Relaxed structures: Ti4Mo4C3N5

The amount of B in Ti4Mo4C3N5 was varied, by putting it in place of one N atom (site 3 of 5) in cells of 48 and 16 atoms. In each cell the atoms and the lattice relaxed.

Ti4Mo4C3N5 (P3m1), relaxed in PBEsol:
{"group": "P3m1", "cell": {"a": 2.891, "c": 21.87}, "sites": [["C", "1b", "1/3", "2/3", 0.1916], ["C", "1b", "1/3", "2/3", 0.9396], ["C", "1c", "2/3", "1/3", 0.8112], ["Mo", "1a", 0, 0, 0.1293], ["Mo", "1a", 0, 0, 0.4972], ["Mo", "1a", 0, 0, 0.7478], ["Mo", "1a", 0, 0, 0.8772], ["N", "1b", "1/3", "2/3", 0.4325], ["N", "1b", "1/3", "2/3", 0.6828], ["N", "1c", "2/3", "1/3", 0.0626], ["N", "1c", "2/3", "1/3", 0.3135], ["N", "1c", "2/3", "1/3", 0.5616], ["Ti", "1a", 0, 0, 0.0039], ["Ti", "1a", 0, 0, 0.254], ["Ti", "1a", 0, 0, 0.373], ["Ti", "1a", 0, 0, 0.6221]]}

B substituting for N (site 3 of 5) in Ti4Mo4C3N5 (P3m1), 6.67% B, relaxed in r2SCAN:
{"group": "P31m", "cell": {"a": 5.087, "c": 21.815}, "sites": [["B", "1a", 0, 0, 0.5651], ["C", "1a", 0, 0, 0.06], ["C", "1a", 0, 0, 0.809], ["C", "2b", "1/3", "2/3", 0.0601], ["C", "2b", "1/3", "2/3", 0.8092], ["C", "3c", 0, 0.6667, 0.1884], ["Mo", "3c", 0, 0.3307, 0.5026], ["Mo", "3c", 0, 0.3327, 0.8708], ["Mo", "3c", 0, 0.333, 0.1221], ["Mo", "3c", 0, 0.3353, 0.2513], ["N", "1a", 0, 0, 0.3174], ["N", "2b", "1/3", "2/3", 0.3176], ["N", "2b", "1/3", "2/3", 0.5681], ["N", "3c", 0, 0.6666, 0.9389], ["N", "3c", 0, 0.6685, 0.6875], ["N", "3c", 0, 0.6738, 0.4364], ["Ti", "3c", 0, 0.3315, 0.3772], ["Ti", "3c", 0, 0.3332, 0.7469], ["Ti", "3c", 0, 0.3335, 0.9962], ["Ti", "3c", 0, 0.3371, 0.628]]}

B substituting for N (site 3 of 5) in Ti4Mo4C3N5 (P3m1), 6.67% B, relaxed in PBEsol:
{"group": "P31m", "cell": {"a": 5.03, "c": 21.85}, "sites": [["B", "1a", 0, 0, 0.4347], ["C", "1a", 0, 0, 0.1911], ["C", "1a", 0, 0, 0.9396], ["C", "2b", "1/3", "2/3", 0.1909], ["C", "2b", "1/3", "2/3", 0.9396], ["C", "3c", 0, 0.3335, 0.8115], ["Mo", "3c", 0, 0.6665, 0.4976], ["Mo", "3c", 0, 0.6665, 0.7482], ["Mo", "3c", 0, 0.6667, 0.8773], ["Mo", "3c", 0, 0.6672, 0.1289], ["N", "1a", 0, 0, 0.6833], ["N", "2b", "1/3", "2/3", 0.4329], ["N", "2b", "1/3", "2/3", 0.6832], ["N", "3c", 0, 0.3265, 0.5627], ["N", "3c", 0, 0.3312, 0.3126], ["N", "3c", 0, 0.3334, 0.0624], ["Ti", "3c", 0, 0.6616, 0.3717], ["Ti", "3c", 0, 0.6666, 0.0037], ["Ti", "3c", 0, 0.667, 0.2534], ["Ti", "3c", 0, 0.6674, 0.6227]]}

B substituting for N (site 3 of 5) in Ti4Mo4C3N5 (P3m1), 20% B, relaxed in r2SCAN:
16
Lattice="2.9559 0 0 -1.478 2.5599 0 0 0 21.9082" pbc="T T T"
Ti 0 0 0.061
N 1.478 0.853 1.304
Mo 0 0 2.783
C 0 1.707 4.122
Ti 0 0 5.478
N 1.478 0.853 6.791
Ti 0 0 8.07
B 0 1.707 9.567
Mo 0 0 10.98
N 1.478 0.853 12.419
Ti 0 0 13.704
N 0 1.707 14.98
Mo 0 0 16.439
C 1.478 0.853 17.793
Mo 0 0 19.238
C 0 1.707 20.585

B substituting for N (site 3 of 5) in Ti4Mo4C3N5 (P3m1), 20% B, relaxed in PBEsol:
16
Lattice="2.9043 0 0 -1.4522 2.5152 0 0 0 22.1952" pbc="T T T"
Ti 0 0 0.058
N 1.452 0.838 1.34
Mo 0 0 2.792
C 0 1.677 4.154
Ti 0 0 5.511
N 1.452 0.838 6.822
Ti 0 0 8.094
B 0 1.677 9.658
Mo 0 0 11.217
N 1.452 0.838 12.574
Ti 0 0 13.939
N 0 1.677 15.237
Mo 0 0 16.675
C 1.452 0.838 18.049
Mo 0 0 19.492
C 0 1.677 20.851
